Relaxed structures: BiTaTe4

Films of BiTaTe4 with (100) faces were cut to different thicknesses. Each has the bulk's composition, and bare surfaces. Indices refer to the conventional cell of the ordered crystal (Pmn21). The in-plane lattice was held at the bulk's, and all atoms relaxed.

The (100) surface of BiTaTe4 (Pmn21), 7.7 Å film, relaxed in PBEsol (GPAW):
24
Lattice="12.8276 0 0 0 7.4694 0 0 0 18.7951" pbc="T T F"
Te 0.972 6.369 5.532
Te 11.381 2.587 5.641
Te 4.768 0.446 6.522
Te 8.144 5.52 6.709
Ta 12.648 0.742 6.937
Bi 6.454 3.007 6.966
Bi 12.675 4.481 7.722
Ta 6.328 6.707 8.24
Te 1.658 1.951 8.349
Te 10.939 6.988 8.507
Te 4.674 4.499 8.702
Te 7.988 1.417 8.842
Te 1.575 6.052 9.953
Te 11.088 2.97 10.093
Te 4.525 0.481 10.289
Te 8.072 5.518 10.447
Ta 12.742 0.762 10.555
Bi 6.262 2.989 11.073
Bi 0.04 4.462 11.83
Ta 6.234 6.728 11.858
Te 1.73 1.949 12.086
Te 11.182 7.024 12.273
Te 4.967 4.882 13.154
Te 7.386 1.1 13.263
